Relaxed structures: WMo7N8

In WMo7N8, one Mo atom in 14 (site 3 of 5) was replaced by Sn or Ta. All runs used one cell of 32 atoms, in which the atoms and the lattice relaxed.

Sn substituting for Mo (site 3 of 5) in WMo7N8 (Pmm2), 1 in 14, relaxed in r2SCAN:
32
Lattice="5.7016 0 0 -2.8508 0.0001 -4.9392 0 11.6434 -0.0004" pbc="T T T"
Mo 2.851 5.882 -4.93
Mo 0 8.719 -4.936
Mo 2.851 8.722 -4.936
N -1.474 4.583 -4.087
N 1.474 4.583 -4.087
N -1.427 7.255 -4.118
N 1.427 7.255 -4.118
N 2.851 1.314 -3.278
N 0 10.235 -3.276
N 2.851 10.251 -3.279
N 0 1.229 -3.228
Mo -1.426 2.946 -2.476
Mo 1.426 2.946 -2.476
Mo 1.433 5.887 -2.476
Mo 4.268 5.887 -2.476
Mo -1.423 8.717 -2.476
Mo 1.423 8.717 -2.476
W 1.419 11.585 -2.457
W 4.282 11.585 -2.457
N 2.851 4.583 -1.705
N 0 4.442 -1.648
N 0 7.239 -1.645
N 2.851 7.263 -1.646
N 1.377 1.234 -0.853
N 4.325 1.234 -0.853
N 1.425 10.213 -0.837
N 4.277 10.213 -0.837
Mo 0 2.93 -0.008
Sn 2.851 2.904 -0.004
Mo 2.851 5.884 0
Mo 0 11.574 -0.012
Mo 2.851 11.574 -0.002

Sn substituting for Mo (site 3 of 5) in WMo7N8 (Pmm2), 1 in 14, relaxed in PBEsol:
32
Lattice="5.6794 0 0 -2.8397 0 -4.9202 0 11.5306 -0.0001" pbc="T T T"
Mo 2.84 5.823 -4.912
Mo 0 8.636 -4.919
Mo 2.84 8.638 -4.917
N -1.475 4.526 -4.066
N 1.475 4.526 -4.066
N -1.421 7.194 -4.102
N 1.421 7.194 -4.102
N 2.84 1.329 -3.269
N 0 10.123 -3.266
N 2.84 10.137 -3.269
N 0 1.232 -3.211
Mo -1.418 2.918 -2.467
Mo 1.418 2.918 -2.467
Mo 1.427 5.829 -2.466
Mo 4.253 5.829 -2.466
Mo -1.42 8.633 -2.464
Mo 1.42 8.633 -2.464
W -1.414 11.474 -2.45
W 1.414 11.474 -2.45
N 2.84 4.526 -1.707
N 0 4.381 -1.641
N 0 7.18 -1.638
N 2.84 7.199 -1.639
N 1.363 1.236 -0.851
N 4.316 1.236 -0.851
N 1.419 10.103 -0.832
N 4.26 10.103 -0.832
Mo 0 2.896 -0.005
Sn 2.84 2.878 -0.006
Mo 2.84 5.823 0
Mo 0 11.462 -0.01
Mo 2.84 11.465 -0.001

Ta substituting for Mo (site 3 of 5) in WMo7N8 (Pmm2), 1 in 14, relaxed in r2SCAN:
32
Lattice="5.6978 0 0 -2.8489 -0.0001 -4.935 0 11.442 0.0003" pbc="T T T"
Mo 0 8.572 -4.933
Mo 2.849 8.573 -4.933
N -1.417 4.359 -4.118
N 1.417 4.359 -4.118
N -1.427 7.1 -4.112
N 1.427 7.1 -4.112
N 0 1.343 -3.287
N 2.849 1.337 -3.278
N 0 10.088 -3.274
N 2.849 10.095 -3.277
Mo 1.424 2.877 -2.465
Mo 4.274 2.877 -2.465
Mo -1.423 5.727 -2.467
Mo 1.423 5.727 -2.467
Mo -1.425 8.565 -2.472
Mo 1.425 8.565 -2.472
W 1.425 11.436 -2.461
W 4.273 11.436 -2.461
N 0 4.347 -1.644
N 2.849 4.357 -1.635
N 0 7.098 -1.644
N 2.849 7.106 -1.647
N 1.433 1.359 -0.83
N 4.265 1.359 -0.83
N 1.421 10.068 -0.836
N 4.276 10.068 -0.836
Mo 0 2.87 -0.002
Ta 2.849 2.866 0
Mo 0 5.727 -0.001
Mo 2.849 5.736 0.001
Mo 0 11.435 -0.002
Mo 2.849 11.425 -0.004

Ta substituting for Mo (site 3 of 5) in WMo7N8 (Pmm2), 1 in 14, relaxed in PBEsol:
32
Lattice="5.6721 0 0 -2.836 -0.0001 -4.9126 0 11.3482 0.0002" pbc="T T T"
N -1.414 4.314 -4.097
N 1.414 4.314 -4.097
N -1.421 7.052 -4.094
N 1.421 7.052 -4.094
N 0 1.345 -3.271
N 2.836 1.343 -3.265
N 0 9.991 -3.261
N 2.836 9.997 -3.264
Mo 1.418 2.853 -2.453
Mo 4.254 2.853 -2.453
Mo -1.417 5.68 -2.457
Mo 1.417 5.68 -2.457
Mo -1.418 8.495 -2.457
Mo 1.418 8.495 -2.457
W 1.418 11.342 -2.451
W 4.254 11.342 -2.451
N 0 4.301 -1.636
N 2.836 4.313 -1.632
N 0 7.047 -1.636
N 2.836 7.055 -1.639
N 1.423 1.359 -0.827
N 4.249 1.359 -0.827
N 1.415 9.974 -0.83
N 4.257 9.974 -0.83
Mo 0 2.845 -0.002
Ta 2.836 2.841 -0.001
Mo 0 5.68 -0.001
Mo 2.836 5.688 0.001
Mo 0 8.503 -0.001
Mo 2.836 8.503 0
Mo 0 11.341 -0.001
Mo 2.836 11.332 -0.003
